Relaxed structures: TaSi6C7

The amount of Ge in TaSi6C7 was varied, by putting it in place of one C atom (site 7 of 7) in cells of 56 and 14 atoms. In each cell the atoms and the lattice relaxed.

TaSi6C7 (R3m), relaxed in SOGGA11 (VASP):
{"group": "R3m", "cell": {"a": 3.113, "c": 54.313}, "sites": [["C", "3a", 0, 0, 0.1461], ["C", "3a", 0, 0, 0.2842], ["C", "3a", 0, 0, 0.4337], ["C", "3a", 0, 0, 0.5715], ["C", "3a", 0, 0, 0.7095], ["C", "3a", 0, 0, 0.8588], ["C", "3a", 0, 0, 0.9969], ["Si", "3a", 0, 0, 0.0318], ["Si", "3a", 0, 0, 0.181], ["Si", "3a", 0, 0, 0.319], ["Si", "3a", 0, 0, 0.4683], ["Si", "3a", 0, 0, 0.6063], ["Si", "3a", 0, 0, 0.8937], ["Ta", "3a", 0, 0, 0.7494]]}

TaSi6C7 (R3m), relaxed in r2SCAN+D3(BJ)+SOC (our DFT code):
{"group": "R3m", "cell": {"a": 3.105, "c": 54.228}, "sites": [["C", "3a", 0, 0, 0.0029], ["C", "3a", 0, 0, 0.1413], ["C", "3a", 0, 0, 0.2903], ["C", "3a", 0, 0, 0.4285], ["C", "3a", 0, 0, 0.5666], ["C", "3a", 0, 0, 0.7157], ["C", "3a", 0, 0, 0.8541], ["Si", "3a", 0, 0, 0.1064], ["Si", "3a", 0, 0, 0.3936], ["Si", "3a", 0, 0, 0.532], ["Si", "3a", 0, 0, 0.6808], ["Si", "3a", 0, 0, 0.8192], ["Si", "3a", 0, 0, 0.9679], ["Ta", "3a", 0, 0, 0.2508]]}

Ge substituting for C (site 7 of 7) in TaSi6C7 (R3m), 3.57% Ge, relaxed in r2SCAN (our DFT code):
{"group": "R3m", "cell": {"a": 6.291, "c": 54.889}, "sites": [["C", "3a", 0, 0, 0.0027], ["C", "3a", 0, 0, 0.143], ["C", "3a", 0, 0, 0.2882], ["C", "3a", 0, 0, 0.4289], ["C", "3a", 0, 0, 0.5669], ["C", "3a", 0, 0, 0.8542], ["C", "9b", 0.0007, 0.5003, 0.1419], ["C", "9b", 0.0026, 0.5013, 0.5665], ["C", "9b", 0.0086, 0.5043, 0.0011], ["C", "9b", 0.1669, 0.3339, 0.0492], ["C", "9b", 0.1672, 0.3344, 0.1879], ["C", "9b", 0.1672, 0.3344, 0.6231], ["C", "9b", 0.1701, 0.3403, 0.7635], ["Ge", "3a", 0, 0, 0.7143], ["Si", "3a", 0, 0, 0.1089], ["Si", "3a", 0, 0, 0.3941], ["Si", "3a", 0, 0, 0.5325], ["Si", "3a", 0, 0, 0.6745], ["Si", "3a", 0, 0, 0.8196], ["Si", "3a", 0, 0, 0.9673], ["Si", "9b", 0.0004, 0.5002, 0.5322], ["Si", "9b", 0.0006, 0.5003, 0.6803], ["Si", "9b", 0.0012, 0.5006, 0.1072], ["Si", "9b", 0.0041, 0.502, 0.9662], ["Si", "9b", 0.1672, 0.3344, 0.1534], ["Si", "9b", 0.1838, 0.3677, 0.729], ["Ta", "3a", 0, 0, 0.2495], ["Ta", "9b", 0.1669, 0.3338, 0.5836]]}

Ge substituting for C (site 7 of 7) in TaSi6C7 (R3m), 3.57% Ge, relaxed in PBEsol (our DFT code):
{"group": "R3m", "cell": {"a": 6.28, "c": 54.856}, "sites": [["C", "3a", 0, 0, 0.067], ["C", "3a", 0, 0, 0.3543], ["C", "3a", 0, 0, 0.5027], ["C", "3a", 0, 0, 0.6431], ["C", "3a", 0, 0, 0.788], ["C", "3a", 0, 0, 0.9289], ["C", "9b", 0.0007, 0.5003, 0.6419], ["C", "9b", 0.0033, 0.5017, 0.0666], ["C", "9b", 0.0097, 0.5048, 0.501], ["C", "9b", 0.1672, 0.3343, 0.688], ["C", "9b", 0.1673, 0.3346, 0.1231], ["C", "9b", 0.1673, 0.3346, 0.5491], ["C", "9b", 0.17, 0.3399, 0.2636], ["Ge", "3a", 0, 0, 0.2139], ["Si", "3a", 0, 0, 0.0326], ["Si", "3a", 0, 0, 0.1738], ["Si", "3a", 0, 0, 0.3197], ["Si", "3a", 0, 0, 0.4674], ["Si", "3a", 0, 0, 0.609], ["Si", "3a", 0, 0, 0.8941], ["Si", "9b", 0.0004, 0.5002, 0.1803], ["Si", "9b", 0.0005, 0.5002, 0.0323], ["Si", "9b", 0.0013, 0.5006, 0.6072], ["Si", "9b", 0.0043, 0.5022, 0.4661], ["Si", "9b", 0.1673, 0.3345, 0.6535], ["Si", "9b", 0.1845, 0.369, 0.2292], ["Ta", "3a", 0, 0, 0.7495], ["Ta", "9b", 0.0001, 0.5001, 0.7504]]}

Ge substituting for C (site 7 of 7) in TaSi6C7 (R3m), 3.57% Ge, relaxed in SOGGA11 (VASP):
{"group": "R3m", "cell": {"a": 6.283, "c": 54.834}, "sites": [["C", "3a", 0, 0, 0.003], ["C", "3a", 0, 0, 0.143], ["C", "3a", 0, 0, 0.2882], ["C", "3a", 0, 0, 0.4289], ["C", "3a", 0, 0, 0.5666], ["C", "3a", 0, 0, 0.854], ["C", "9b", 0.0007, 0.5004, 0.1418], ["C", "9b", 0.0036, 0.5018, 0.5661], ["C", "9b", 0.0097, 0.5048, 0.0012], ["C", "9b", 0.1668, 0.3337, 0.0494], ["C", "9b", 0.1672, 0.3344, 0.6234], ["C", "9b", 0.1673, 0.3345, 0.1877], ["C", "9b", 0.1702, 0.3405, 0.7636], ["Ge", "3a", 0, 0, 0.7139], ["Si", "3a", 0, 0, 0.1091], ["Si", "3a", 0, 0, 0.3941], ["Si", "3a", 0, 0, 0.5323], ["Si", "3a", 0, 0, 0.674], ["Si", "3a", 0, 0, 0.8194], ["Si", "3a", 0, 0, 0.9678], ["Si", "9b", 0.0004, 0.5002, 0.6806], ["Si", "9b", 0.0006, 0.5003, 0.5319], ["Si", "9b", 0.0013, 0.5006, 0.1072], ["Si", "9b", 0.0055, 0.5028, 0.9665], ["Si", "9b", 0.1674, 0.3347, 0.1533], ["Si", "9b", 0.184, 0.368, 0.7293], ["Ta", "3a", 0, 0, 0.2491], ["Ta", "9b", 0.1669, 0.3337, 0.5836]]}

Ge substituting for C (site 7 of 7) in TaSi6C7 (R3m), 3.57% Ge, relaxed in r2SCAN+D3(BJ)+SOC (our DFT code):
{"group": "R3m", "cell": {"a": 6.268, "c": 54.72}, "sites": [["C", "3a", 0, 0, 0.0668], ["C", "3a", 0, 0, 0.3542], ["C", "3a", 0, 0, 0.5027], ["C", "3a", 0, 0, 0.643], ["C", "3a", 0, 0, 0.7883], ["C", "3a", 0, 0, 0.9289], ["C", "9b", 0.0007, 0.5003, 0.6419], ["C", "9b", 0.0026, 0.5013, 0.0664], ["C", "9b", 0.0088, 0.5044, 0.5011], ["C", "9b", 0.167, 0.334, 0.5492], ["C", "9b", 0.1672, 0.3344, 0.1232], ["C", "9b", 0.1672, 0.3344, 0.6879], ["C", "9b", 0.1701, 0.3402, 0.2635], ["Ge", "3a", 0, 0, 0.2143], ["Si", "3a", 0, 0, 0.0325], ["Si", "3a", 0, 0, 0.1745], ["Si", "3a", 0, 0, 0.3196], ["Si", "3a", 0, 0, 0.4674], ["Si", "3a", 0, 0, 0.609], ["Si", "3a", 0, 0, 0.894], ["Si", "9b", 0.0004, 0.5002, 0.0322], ["Si", "9b", 0.0005, 0.5003, 0.1803], ["Si", "9b", 0.0012, 0.5006, 0.6072], ["Si", "9b", 0.0042, 0.5021, 0.4663], ["Si", "9b", 0.1672, 0.3345, 0.6534], ["Si", "9b", 0.1839, 0.3678, 0.229], ["Ta", "3a", 0, 0, 0.7495], ["Ta", "9b", 0.1669, 0.3338, 0.0837]]}

Ge substituting for C (site 7 of 7) in TaSi6C7 (R3m), 3.57% Ge, relaxed in HSE06 (our DFT code):
{"group": "R3m", "cell": {"a": 6.284, "c": 54.763}, "sites": [["C", "3a", 0, 0, 0.0027], ["C", "3a", 0, 0, 0.1431], ["C", "3a", 0, 0, 0.2881], ["C", "3a", 0, 0, 0.4289], ["C", "3a", 0, 0, 0.567], ["C", "3a", 0, 0, 0.8543], ["C", "9b", 0.0007, 0.5003, 0.1419], ["C", "9b", 0.0026, 0.5013, 0.5665], ["C", "9b", 0.009, 0.5045, 0.001], ["C", "9b", 0.1668, 0.3337, 0.0492], ["C", "9b", 0.1672, 0.3344, 0.6231], ["C", "9b", 0.1672, 0.3345, 0.1879], ["C", "9b", 0.1702, 0.3405, 0.7636], ["Ge", "3a", 0, 0, 0.7143], ["Si", "3a", 0, 0, 0.1089], ["Si", "3a", 0, 0, 0.394], ["Si", "3a", 0, 0, 0.5325], ["Si", "3a", 0, 0, 0.6744], ["Si", "3a", 0, 0, 0.8196], ["Si", "3a", 0, 0, 0.9674], ["Si", "9b", 0.0003, 0.5002, 0.5321], ["Si", "9b", 0.0007, 0.5004, 0.6804], ["Si", "9b", 0.0012, 0.5006, 0.1071], ["Si", "9b", 0.0043, 0.5021, 0.9663], ["Si", "9b", 0.1673, 0.3345, 0.1533], ["Si", "9b", 0.1839, 0.3677, 0.729], ["Ta", "3a", 0, 0, 0.2494], ["Ta", "9b", 0.167, 0.3341, 0.5836]]}

Ge substituting for C (site 7 of 7) in TaSi6C7 (R3m), 14.3% Ge, relaxed in r2SCAN (our DFT code):
14
Lattice="-3.1677 0 0 1.5838 -2.7433 0 1.5838 0.9144 19.2955" pbc="T T T"
Si 0 -1.829 0.252
Ge 0 -1.829 2.693
Si -1.584 -0.914 4.072
C -1.584 -0.914 5.944
Si 0 0 6.557
C 0 0 8.431
Si 0 -1.829 9.055
C 0 -1.829 10.935
Si 1.584 -0.914 11.557
C 1.584 -0.914 13.425
Ta 0 0 14.348
C 0 0 16.551
Si 0 -1.829 17.032
C 0 -1.829 19.042

Ge substituting for C (site 7 of 7) in TaSi6C7 (R3m), 14.3% Ge, relaxed in PBEsol (our DFT code):
14
Lattice="-3.149 0 0 1.5745 -2.7271 0 1.5745 0.909 19.4029" pbc="T T T"
Si 0 -1.818 0.212
Ge 0 -1.818 2.673
Si -1.574 -0.909 4.138
C -1.574 -0.909 6.011
Si 0 0 6.622
C 0 0 8.5
Si 0 -1.818 9.121
C 0 -1.818 11.006
Si 1.574 -0.909 11.622
C 1.574 -0.909 13.499
Ta 0 0 14.427
C 0 0 16.615
Si 0 -1.818 17.11
C 0 -1.818 19.115

Ge substituting for C (site 7 of 7) in TaSi6C7 (R3m), 14.3% Ge, relaxed in SOGGA11 (VASP):
14
Lattice="-3.1602 0 0 1.5801 -2.7368 0 1.5801 0.9123 19.3777" pbc="T T T"
Si 0 -1.825 0.231
Ge 0 -1.825 2.689
Si -1.58 -0.912 4.13
C -1.58 -0.912 6.001
Si 0 0 6.613
C 0 0 8.484
Si 0 -1.825 9.1
C 0 -1.825 10.978
Si 1.58 -0.912 11.589
C 1.58 -0.912 13.46
Ta 0 0 14.393
C 0 0 16.605
Si 0 -1.825 17.117
C 0 -1.825 19.097

Ge substituting for C (site 7 of 7) in TaSi6C7 (R3m), 14.3% Ge, relaxed in r2SCAN+D3(BJ)+SOC (our DFT code):
14
Lattice="-3.1536 0 0 1.5768 -2.7311 0 1.5768 0.9104 19.2458" pbc="T T T"
Si 0 -1.821 0.249
Ge 0 -1.821 2.678
Si -1.577 -0.91 4.066
C -1.577 -0.91 5.931
Si 0 0 6.542
C 0 0 8.411
Si 0 -1.821 9.032
C 0 -1.821 10.906
Si 1.577 -0.91 11.525
C 1.577 -0.91 13.388
Ta 0 0 14.315
C 0 0 16.509
Si 0 -1.821 16.99
C 0 -1.821 18.99

Ge substituting for C (site 7 of 7) in TaSi6C7 (R3m), 14.3% Ge, relaxed in HSE06 (our DFT code):
14
Lattice="-3.1621 0 0 1.581 -2.7384 0 1.581 0.9128 19.2692" pbc="T T T"
Si 0 -1.826 0.245
Ge 0 -1.826 2.688
Si -1.581 -0.913 4.071
C -1.581 -0.913 5.938
Si 0 0 6.55
C 0 0 8.421
Si 0 -1.826 9.044
C 0 -1.826 10.92
Si 1.581 -0.913 11.54
C 1.581 -0.913 13.406
Ta 0 0 14.325
C 0 0 16.529
Si 0 -1.826 17.009
C 0 -1.826 19.015
